Relaxed structures: VTl2F4

In VTl2F4, every Tl atom was replaced by Al, Ga or In. Each began in the structure of VTl2F4, and the atoms and the lattice relaxed within its symmetry.

VAl2F4 (I4/mmm), spin-polarized, relaxed in r2SCAN:
{"group": "I4/mmm", "cell": {"a": 3.834, "c": 16.72}, "sites": [["Al", "4e", 0, 0, 0.2262], ["F", "4c", 0, 0.5, 0], ["F", "4e", 0, 0, 0.1225], ["V", "2a", 0, 0, 0]]}

VAl2F4 (I4/mmm), spin-polarized, relaxed in HSE06:
{"group": "I4/mmm", "cell": {"a": 3.837, "c": 16.791}, "sites": [["Al", "4e", 0, 0, 0.2258], ["F", "4c", 0, 0.5, 0], ["F", "4e", 0, 0, 0.1223], ["V", "2a", 0, 0, 0]]}

VGa2F4 (I4/mmm), spin-polarized, relaxed in r2SCAN:
{"group": "I4/mmm", "cell": {"a": 3.828, "c": 16.538}, "sites": [["F", "4c", 0, 0.5, 0], ["F", "4e", 0, 0, 0.1208], ["Ga", "4e", 0, 0, 0.2356], ["V", "2a", 0, 0, 0]]}

VIn2F4 (I4/mmm), spin-polarized, unstable to distortion according to a learned potential, relaxed in r2SCAN:
{"group": "I4/mmm", "cell": {"a": 3.923, "c": 15.635}, "sites": [["F", "4c", 0, 0.5, 0], ["F", "4e", 0, 0, 0.1226], ["In", "4e", 0, 0, 0.2969], ["V", "2a", 0, 0, 0]]}

VAl2F4 (I4/mmm), held on the lattice of VTl2F4, spin-polarized, relaxed in PBEsol (doubtful):
{"group": "I4/mmm", "cell": {"a": 4.021, "c": 14.484}, "sites": [["Al", "4e", 0, 0, 0.2487], ["F", "4c", 0, 0.5, 0], ["F", "4e", 0, 0, 0.1287], ["V", "2a", 0, 0, 0]]}

VAl2F4 (I4/mmm), held on the lattice of VTl2F4, spin-polarized, relaxed in r2SCAN:
{"group": "I4/mmm", "cell": {"a": 4.133, "c": 13.995}, "sites": [["Al", "4e", 0, 0, 0.2552], ["F", "4c", 0, 0.5, 0], ["F", "4e", 0, 0, 0.133], ["V", "2a", 0, 0, 0]]}
